Relaxed structures: CsMo2O6

In CsMo2O6, every Mo atom was replaced by Cr or W. Each began in the structure of CsMo2O6, and the atoms and the lattice relaxed within its symmetry.

CsW2O6 (Fd-3m), unstable to distortion according to a learned potential, relaxed in PBE (GPAW):
{"group": "Fd-3m", "origin": 2, "cell": {"a": 10.425}, "sites": [["Cs", "8a", 0.125, 0.125, 0.125], ["O", "48f", 0.0593, 0.375, 0.875], ["W", "16d", 0, 0, 0.5]]}

CsCr2O6 (Fd-3m), held on the lattice of CsMo2O6, spin-polarized, relaxed in PBE (GPAW):
{"group": "Fd-3m", "origin": 2, "cell": {"a": 10.39}, "sites": [["Cr", "16d", 0, 0, 0.5], ["Cs", "8a", 0.125, 0.125, 0.125], ["O", "48f", 0.0524, 0.375, 0.875]]}
